Relaxed structures: InPbTe2

Films of InPbTe2 with (11-20) faces were cut to different thicknesses. Each has the bulk's composition, and bare surfaces. Indices refer to the conventional cell of the ordered crystal (R-3m). On the cubic axes of the simpler crystal in which In and Pb aren't told apart, (11-20) is of the type {110}. The in-plane lattice was held at the bulk's, and all atoms relaxed.

The (11-20) surface of InPbTe2 (R-3m), 4.5 Å film, relaxed in PBE (VASP):
8
Lattice="7.9691 0.0001 0 -2.5539 7.3846 0 0 0 15.2556" pbc="T T F"
Te 1.271 2.091 6.332
Te 4.144 5.294 6.332
Pb 3.985 0 6.794
In -1.277 3.692 7.168
In 0 0 8.088
Pb 2.708 3.692 8.461
Te 5.421 1.602 8.923
Te -0.006 5.783 8.923

The (11-20) surface of InPbTe2 (R-3m), 6.8 Å film, relaxed in PBE (VASP):
12
Lattice="7.9691 0.0001 0 -2.5539 7.3846 0 0 0 17.5113" pbc="T T F"
Pb 3.985 0 6.607
Te 1.239 1.71 6.609
In -1.277 3.692 6.57
Te 4.177 5.674 6.609
In 0 0 8.756
Te 5.356 1.749 8.756
Pb 2.708 3.692 8.756
Te 0.059 5.635 8.756
Pb 3.985 0 10.904
Te 1.239 1.71 10.903
In -1.277 3.692 10.941
Te 4.177 5.674 10.903

The (11-20) surface of InPbTe2 (R-3m), 9.0 Å film, relaxed in PBE (VASP):
16
Lattice="7.9691 0.0001 0 -2.5539 7.3846 0 0 0 19.7669" pbc="T T F"
Te 1.429 1.968 6.2
Te 3.987 5.417 6.2
In -1.277 3.692 6.583
Pb 3.985 0 6.703
In 0 0 7.742
Pb 2.708 3.692 8.472
Te 5.616 1.61 8.737
Te -0.201 5.775 8.737
Te 1.076 2.083 11.03
Te 4.339 5.302 11.03
Pb 3.985 0 11.295
In -1.277 3.692 12.025
Pb 2.708 3.692 13.064
In 0 0 13.184
Te 5.264 1.724 13.567
Te 0.152 5.66 13.567
